Relaxed structures: Zr2CN

The amount of Hf in Zr2CN was varied, by putting it in place of one Zr atom in cells of 28, 16 and 8 atoms. In each cell the atoms and the lattice relaxed.

Hf substituting for Zr in Zr2CN (R-3m), 7.14% Hf, relaxed in PBE (VASP):
{"group": "R3", "cell": {"a": 8.698, "c": 16.137}, "sites": [["C", "3a", 0, 0, 0.7144], ["C", "9b", 0.0472, 0.8108, 0.3815], ["C", "9b", 0.1429, 0.4284, 0.7143], ["Hf", "3a", 0, 0, 0.4633], ["N", "3a", 0, 0, 0.2144], ["N", "9b", 0.048, 0.8097, 0.8811], ["N", "9b", 0.1454, 0.4318, 0.2135], ["Zr", "3a", 0, 0, 0.9652], ["Zr", "9b", 0.0475, 0.8095, 0.1301], ["Zr", "9b", 0.0476, 0.8095, 0.632], ["Zr", "9b", 0.143, 0.4285, 0.4633], ["Zr", "9b", 0.143, 0.4286, 0.9652]]}

Hf substituting for Zr in Zr2CN (R-3m), 12.5% Hf, relaxed in PBE (VASP):
{"group": "R3m", "cell": {"a": 6.574, "c": 16.108}, "sites": [["C", "3a", 0, 0, 0], ["C", "9b", 0.1673, 0.3347, 0.3338], ["Hf", "3a", 0, 0, 0.7491], ["N", "3a", 0, 0, 0.5], ["N", "9b", 0.0036, 0.5018, 0.4994], ["Zr", "3a", 0, 0, 0.2511], ["Zr", "9b", 0.1667, 0.3334, 0.5842], ["Zr", "9b", 0.1668, 0.3335, 0.0825]]}

Hf substituting for Zr in Zr2CN (R-3m), 25% Hf, relaxed in PBE (VASP):
8
Lattice="1.6402 2.8409 0 1.6402 -2.8409 0 1.6402 0.947 -10.7273" pbc="T T T"
C 1.64 0.947 -10.695
Hf 3.28 1.894 -9.403
N 3.28 0 -8.086
Zr 1.64 0.947 -6.692
C 3.28 1.894 -5.372
Zr 3.28 0 -4.037
N 1.64 0.947 -2.67
Zr 1.64 -0.947 -1.319
